Relaxed structures: MoSSe

One point defect at a time was put into MoSSe: Mo vacancy (next to 2 S and 4 Se); S-on-Mo antisite (next to 2 S and 4 Se). The perfect cell has 24 atoms. Its lattice was held, and the atoms relaxed.

MoSSe (Cm), relaxed in PBE+D3(BJ):
{"group": "Cm", "cell": {"a": 25.514, "b": 3.212, "c": 5.559, "beta": 102.49}, "sites": [["Mo", "2a", 0.1226, 0.5, 0.2918], ["Mo", "2a", 0.1226, 0, 0.7864], ["Mo", "2a", 0.3773, 0.5, 0.214], ["Mo", "2a", 0.3775, 0, 0.7078], ["S", "2a", 0.0603, 0, 0.394], ["S", "2a", 0.0614, 0.5, 0.8948], ["S", "2a", 0.1847, 0, 0.5173], ["S", "2a", 0.439, 0.5, 0.6053], ["Se", "2a", 0.1912, 0.5, 0.0239], ["Se", "2a", 0.3083, 0.5, 0.477], ["Se", "2a", 0.3097, 0, 0.9758], ["Se", "2a", 0.4455, 0, 0.1118]]}

A neutral Mo vacancy (next to 2 S and 4 Se) in MoSSe (Cm), 24-atom cell, relaxed in PBE+D3(BJ):
23
Lattice="-1.1291 3.2121 5.4428 1.1291 3.2121 -5.4428 -11.6349 -1.606 -5.2313" pbc="T T T"
Mo -7.876 1.612 -8.218
S -9.824 1.398 -6.825
Se -6.682 1.721 -6.055
Mo -8.514 -0.027 -5.571
S -3.754 3.206 -4.572
Se -10.498 -0.001 -4.007
S -0.728 3.208 -3.947
Se -10.611 3.188 -3.847
Se -7.289 3.274 -3.631
Se -7.224 0.049 -3.375
Mo -9.071 1.664 -2.71
Mo -2.612 3.203 -2.457
Se -4.471 1.593 -1.893
Se -4.489 4.803 -1.881
S -1.308 1.594 -1.223
S -1.308 4.803 -1.219
S -10.601 1.293 -1.014
Se -7.466 2.011 -0.759
Mo -3.188 1.601 0.291
Mo -3.185 4.809 0.295
S -4.877 3.207 0.885
S -1.85 3.201 1.506
Mo -3.737 3.196 2.993
